Relaxed structures: SrMgCu2Ga2

Films of SrMgCu2Ga2 with (11-20) faces were cut to different thicknesses. Each has the bulk's composition, and bare surfaces. The in-plane lattice was held at the bulk's, and all atoms relaxed.

SrMgCu2Ga2 (P-3m1), relaxed in r2SCAN:
{"group": "P-3m1", "cell": {"a": 4.284, "c": 7.362}, "sites": [["Cu", "2d", "1/3", "2/3", 0.3357], ["Ga", "2d", "1/3", "2/3", 0.6948], ["Mg", "1b", 0, 0, 0.5], ["Sr", "1a", 0, 0, 0]]}

SrMgCu2Ga2 (P-3m1), relaxed in PBEsol:
{"group": "P-3m1", "cell": {"a": 4.262, "c": 7.278}, "sites": [["Cu", "2d", "1/3", "2/3", 0.333], ["Ga", "2d", "1/3", "2/3", 0.6977], ["Mg", "1b", 0, 0, 0.5], ["Sr", "1a", 0, 0, 0]]}

The (11-20) surface of SrMgCu2Ga2 (P-3m1), 4.3 Å film, relaxed in r2SCAN:
12
Lattice="7.42 0.0004 0 -0.0004 7.3635 0 0 0 15.137" pbc="T T F"
Mg 3.71 3.681 6.266
Ga 6.111 2.312 6.465
Ga 1.308 5.051 6.465
Cu 1.074 2.64 6.639
Cu 6.345 4.722 6.639
Sr 3.71 0 6.659
Sr 0 -0.001 8.478
Cu 4.784 2.641 8.498
Cu 2.635 4.722 8.498
Ga 2.401 2.312 8.672
Ga 5.018 5.051 8.672
Mg 0 3.681 8.871

The (11-20) surface of SrMgCu2Ga2 (P-3m1), 4.3 Å film, relaxed in PBEsol:
12
Lattice="7.3824 0.0004 0 -0.0004 7.2779 0 0 0 15.137" pbc="T T F"
Mg 3.691 3.639 6.263
Ga 6.117 2.29 6.431
Ga 1.264 4.988 6.431
Sr 3.691 0 6.685
Cu 1.116 2.562 6.662
Cu 6.265 4.715 6.662
Sr 0 -0.001 8.452
Cu 4.808 2.562 8.475
Cu 2.574 4.715 8.475
Ga 2.426 2.289 8.706
Ga 4.956 4.988 8.706
Mg 0 3.638 8.874

The (11-20) surface of SrMgCu2Ga2 (P-3m1), 6.4 Å film, relaxed in r2SCAN:
18
Lattice="7.42 0.0004 0 -0.0004 7.3635 0 0 0 17.2726" pbc="T T F"
Mg 3.71 3.681 6.424
Ga 6.212 2.305 6.459
Ga 1.208 5.058 6.459
Sr 3.71 7.363 6.488
Cu 1.195 2.595 6.589
Cu 6.224 4.767 6.589
Ga 2.522 2.231 8.636
Cu 4.958 2.45 8.636
Mg 0 3.681 8.636
Cu 2.462 4.912 8.636
Ga 4.897 5.131 8.636
Sr -0.001 7.363 8.636
Cu 1.195 2.595 10.683
Cu 6.224 4.767 10.683
Ga 6.212 2.305 10.814
Mg 3.71 3.681 10.849
Ga 1.208 5.058 10.814
Sr 3.71 7.363 10.785

The (11-20) surface of SrMgCu2Ga2 (P-3m1), 6.4 Å film, relaxed in PBEsol:
18
Lattice="7.3824 0.0004 0 -0.0004 7.2779 0 0 0 17.2726" pbc="T T F"
Ga 6.196 2.292 6.443
Mg 3.691 3.638 6.393
Ga 1.186 4.984 6.443
Sr 3.691 7.277 6.514
Cu 1.216 2.512 6.589
Cu 6.166 4.765 6.589
Ga 2.527 2.212 8.636
Cu 4.953 2.389 8.636
Mg 0 3.638 8.636
Cu 2.429 4.888 8.636
Ga 4.855 5.064 8.636
Sr -0.001 7.277 8.636
Cu 1.216 2.512 10.684
Cu 6.165 4.765 10.684
Ga 6.196 2.292 10.83
Ga 1.186 4.984 10.83
Sr 3.691 7.277 10.758
Mg 3.691 3.638 10.88

The (11-20) surface of SrMgCu2Ga2 (P-3m1), 8.5 Å film, relaxed in r2SCAN:
24
Lattice="7.42 0.0004 0 -0.0004 7.3635 0 0 0 19.4082" pbc="T T F"
Ga 6.176 2.338 6.447
Mg 3.71 3.681 6.416
Ga 1.243 5.024 6.447
Sr 3.709 7.363 6.413
Cu 1.17 2.605 6.598
Cu 6.249 4.757 6.598
Ga 2.499 2.215 8.582
Cu 4.968 2.437 8.64
Cu 2.451 4.924 8.64
Ga 4.921 5.147 8.582
Sr -0.001 7.362 8.555
Mg 0 3.681 8.732
Mg 3.71 3.681 10.676
Ga 6.209 2.215 10.826
Cu 1.258 2.437 10.768
Cu 6.161 4.925 10.768
Ga 1.211 5.147 10.826
Sr 3.709 7.363 10.854
Cu 4.88 2.605 12.81
Cu 2.539 4.757 12.81
Ga 2.466 2.338 12.962
Mg 0 3.681 12.992
Ga 4.954 5.024 12.962
Sr -0.001 7.362 12.995

The (11-20) surface of SrMgCu2Ga2 (P-3m1), 8.5 Å film, relaxed in PBEsol:
24
Lattice="7.3824 0.0004 0 -0.0004 7.2779 0 0 0 19.4082" pbc="T T F"
Ga 6.161 2.312 6.445
Mg 3.691 3.638 6.409
Ga 1.221 4.965 6.445
Sr 3.691 7.277 6.456
Cu 1.187 2.536 6.603
Cu 6.194 4.741 6.603
Ga 2.492 2.179 8.6
Cu 4.947 2.389 8.633
Cu 2.435 4.888 8.633
Ga 4.89 5.098 8.6
Sr -0.001 7.277 8.559
Mg 0 3.638 8.726
Mg 3.691 3.638 10.683
Ga 6.183 2.179 10.809
Cu 1.256 2.389 10.775
Cu 6.126 4.888 10.775
Ga 1.199 5.097 10.809
Sr 3.691 7.277 10.849
Cu 4.878 2.536 12.805
Cu 2.503 4.74 12.805
Ga 2.47 2.311 12.963
Mg 0 3.638 12.999
Ga 4.912 4.965 12.963
Sr -0.001 7.277 12.952
